Computed properties of MgCuP (F-43m)

The starting structure is a calculated one from the Alexandria database (agm003100378).

How was it computed?
VASP relaxed the cell in HSE06, with PBE PAW potentials (Mg, P, Cu), a 500 eV cutoff, Gaussian smearing of 0.02 eV, 25% exact exchange screened at 0.2 1/Å, and energies, forces and stresses corrected to twice the k-points along each axis by r2SCAN's change. That geometry also served for G0W0@r2SCAN (VASP). A copy was also relaxed with r2SCAN (VASP).

Computing times, on virtual CPUs of a shared Intel Xeon server
Method | k-points | One run
HSE06 (VASP) | 6×6×6 | not given
r2SCAN (VASP) | 9×9×9 | not given
TPSS (Quantum ESPRESSO) | 9×9×9 | 7.3 min on 2 CPUs
TASK (GPAW) | 9×9×9 | not given
r2SCANh (VASP) | 5×5×5 | not given
G0W0@r2SCAN (VASP) | 6×6×6 | not given
evGW0@r2SCAN (VASP) | 5×5×5 | not given
RPA@r2SCAN (VASP) | n/a | not given
One run is the wall time to compute the 3-atom cell from scratch, at fixed geometry with those k-points, plus any analysis of its bands, orbitals and charges, which differs between methods. Semilocal runs correct the energies, forces and stresses of HSE06 (VASP) for a coarse k-mesh, and a single run's time leaves them out. The RPA's time for a cell covers about twenty starts of its program, on the primitive cell and several k-meshes, which count as one run.

The G0W0@r2SCAN gap is rough, as its basis and k-mesh aren't fully converged. The formation energy's elemental references include orthorhombic P.

Where are the atoms?
Cubic, F-43m (No. 216), with a = 5.832 Å
Mg 4a (0, 0, 0)
P 4c (1/4, 1/4, 1/4)
Cu 4b (0, 0, 1/2)

What does the calculation predict?
Property | Method and value
Band gap (eV) | HSE06 gives 1.60, G0W0@r2SCAN gives 1.20, r2SCAN gives 1.16
Formation energy (eV/atom) | HSE06 gives −0.489, r2SCAN gives −0.460
Volume per atom (Å³) | HSE06 gives 16.53, r2SCAN gives 16.19
Harmonic-mean electron mass (m_e) | r2SCAN gives 0.441

In HSE06 the valence edge is mainly P p and Cu d. The self-consistent evGW0@r2SCAN in the program VASP gives a band gap of 1.21 eV. All-electron AM05 in the program Elk disagrees on the harmonic-mean electron mass, giving 0.091 m_e. Local-orbital PBEsol+D3(BJ) in the program PySCF disagrees on the band gap, giving 0.36 eV.

What has been measured?
A sample of this composition has been made, with a cell that fits Pnma (Mewis, 1979).

What is known of its stability?
At 0 K, PBEsol in the program VASP finds no imaginary vibration at the zone centre. The RPA's numerical error is about 5 meV per atom in a crystal with a clear gap and 15 in one without, or at times three times that, so it doesn't resolve smaller differences. In RPA@r2SCAN (VASP), at the HSE06 geometry, this crystal's formation energy from the elements is −0.477 eV/atom.